Relaxed structures: LiH2OBr

One point defect at a time was put into LiH2OBr: Li vacancy (2-fold site); H interstitial. The perfect cell has 40 atoms. Its lattice was held, and the atoms relaxed.

A neutral Li vacancy (2-fold site) in LiH2OBr (Cmcm), 40-atom cell, spin-polarized, relaxed in PBEsol (VASP):
{"group": "C2/m", "cell": {"a": 17.42, "b": 8.02, "c": 7.841, "beta": 116.75}, "sites": [["Br", "8j", 0.1261, 0.2484, 0.0956], ["Br", "8j", 0.1289, 0.2649, 0.6035], ["H", "8j", 0.0309, 0.4031, 0.8415], ["H", "8j", 0.0349, 0.0967, 0.3602], ["H", "8j", 0.2145, 0.097, 0.5269], ["H", "8j", 0.2216, 0.4034, 0.032], ["Li", "2d", 0, 0.5, 0.5], ["Li", "4i", 0.1194, 0, 0.8396], ["Li", "4i", 0.1276, 0.5, 0.3239], ["Li", "4i", 0.2464, 0, 0.2484], ["O", "4i", 0.0001, 0.5, 0.7596], ["O", "4i", 0.0017, 0, 0.2856], ["O", "4i", 0.2448, 0, 0.5057], ["O", "4i", 0.2478, 0, 0.9896]]}
